Relaxed structures: Ga3Al2AsSb4

Films of Ga3Al2AsSb4 with (100) faces were cut to different thicknesses. Each has the bulk's composition, and bare surfaces. Indices refer to the conventional cell of the ordered crystal (Imm2). On the tetragonal axes of the simpler crystal in which Al and Ga aren't told apart, (100) is of the type {100}. The in-plane lattice was held at the bulk's, and all atoms relaxed.

The (100) surface of Ga3Al2AsSb4 (Imm2), 4.3 Å film, relaxed in r2SCAN:
20
Lattice="4.2968 0 0 0 30.1118 0 0 0 15.1425" pbc="T T F"
Sb 0 7.934 6.049
Sb 0 25.787 6.02
Sb 0 13.612 6.161
Sb 0 19.93 6.358
As 0 1.665 6.616
Al 2.148 14.768 7.154
Ga 2.148 26.825 7.151
Al 2.148 8.898 7.251
Ga 2.148 2.659 7.413
Ga 2.148 20.953 7.478
Ga 0 5.897 7.664
Ga 0 17.715 7.729
Al 0 23.954 7.891
Ga 0 11.769 7.992
Al 0 29.824 7.989
As 2.148 16.721 8.527
Sb 2.148 4.874 8.785
Sb 2.148 28.668 8.982
Sb 2.148 10.731 9.123
Sb 2.148 22.99 9.093

The (100) surface of Ga3Al2AsSb4 (Imm2), 6.4 Å film, relaxed in r2SCAN:
30
Lattice="4.2968 0 0 0 30.1118 0 0 0 17.285" pbc="T T F"
Sb 0 7.512 6.201
Sb 0 13.687 6.207
Sb 0 19.358 6.214
Sb 0 25.54 6.215
As 0 1.494 6.414
Ga 2.148 2.67 6.946
Al 2.148 8.867 6.894
Ga 2.148 20.702 6.905
Ga 2.148 26.871 6.923
Al 2.148 15.005 6.957
Al 0 0.386 8.642
Sb 2.148 4.726 8.642
Ga 0 6.332 8.642
Sb 2.148 10.876 8.642
Ga 0 12.493 8.642
As 2.148 16.779 8.642
Ga 0 18.177 8.642
Sb 2.148 22.704 8.642
Al 0 24.32 8.642
Sb 2.148 28.887 8.642
Ga 2.148 2.67 10.339
Al 2.148 15.005 10.328
Al 2.148 8.867 10.391
Ga 2.148 20.702 10.38
Ga 2.148 26.871 10.362
As 0 1.494 10.871
Sb 0 7.512 11.084
Sb 0 13.687 11.078
Sb 0 19.358 11.071
Sb 0 25.54 11.07

The (100) surface of Ga3Al2AsSb4 (Imm2), 6.4 Å film, relaxed in PBEsol:
30
Lattice="4.2883 0 0 0 29.9555 0 0 0 17.285" pbc="T T F"
Sb 0 7.457 6.202
Sb 0 13.605 6.203
Sb 0 19.252 6.213
Sb 0 25.401 6.211
As 0 1.473 6.4
Al 2.144 8.806 6.929
Ga 2.144 20.591 6.923
Ga 2.144 26.722 6.944
Ga 2.144 2.642 6.965
Al 2.144 14.919 6.98
Al 0 0.409 8.642
Sb 2.144 4.706 8.642
Ga 0 6.313 8.642
Sb 2.144 10.841 8.642
Ga 0 12.458 8.642
As 2.144 16.717 8.642
Ga 0 18.112 8.642
Sb 2.144 22.603 8.642
Al 0 24.223 8.642
Sb 2.144 28.751 8.642
Ga 2.144 2.642 10.32
Al 2.144 14.919 10.305
Ga 2.144 26.722 10.341
Al 2.144 8.806 10.356
Ga 2.144 20.591 10.362
As 0 1.473 10.885
Sb 0 7.457 11.083
Sb 0 13.605 11.082
Sb 0 19.252 11.072
Sb 0 25.401 11.074

The (100) surface of Ga3Al2AsSb4 (Imm2), 8.6 Å film, relaxed in r2SCAN:
40
Lattice="4.2968 0 0 0 30.1118 0 0 0 19.4275" pbc="T T F"
Sb 0 7.656 5.992
As 0 1.441 6.1
Sb 0 25.381 6.14
Sb 0 13.865 6.415
Sb 0 19.241 6.519
Ga 2.148 2.574 6.709
Al 2.148 8.889 6.896
Ga 2.148 26.692 6.89
Ga 2.148 20.563 7.256
Al 2.148 15.041 7.392
Ga 0 6.208 8.242
Al 0 0.247 8.25
Sb 2.148 4.643 8.333
Sb 2.148 28.788 8.464
Ga 0 12.37 8.63
Al 0 24.203 8.555
Sb 2.148 10.794 8.724
Ga 0 18.093 8.935
Sb 2.148 22.64 8.858
As 2.148 16.734 9.132
As 0 1.678 10.295
Ga 2.148 3.037 10.493
Sb 0 7.584 10.57
Sb 0 25.85 10.703
Ga 2.148 27.426 10.797
Al 2.148 9.147 10.872
Sb 0 13.732 10.963
Sb 0 19.699 11.094
Al 2.148 15.303 11.177
Ga 2.148 21.264 11.185
Al 0 30.097 12.035
Ga 0 5.507 12.171
Ga 0 11.636 12.537
Al 0 23.945 12.532
Ga 0 17.63 12.719
Sb 2.148 4.185 12.908
Sb 2.148 28.921 13.012
Sb 2.148 10.325 13.287
As 2.148 16.497 13.328
Sb 2.148 22.712 13.435
